Relaxed structures: Cu2S

In Cu2S, every S atom was replaced by Se or Te. Each began in the structure of Cu2S, and the atoms and the lattice relaxed within its symmetry.

Cu2S (Fm-3m), unstable to distortion according to a learned potential, relaxed in PBE (GPAW):
{"group": "Fm-3m", "cell": {"a": 5.597}, "sites": [["Cu", "8c", 0.25, 0.25, 0.25], ["S", "4a", 0, 0, 0]]}

Cu2Se (Fm-3m), held on the lattice of Cu2S, relaxed in PBE (GPAW):
{"group": "Fm-3m", "cell": {"a": 5.597}, "sites": [["Cu", "8c", 0.25, 0.25, 0.25], ["Se", "4a", 0, 0, 0]]}
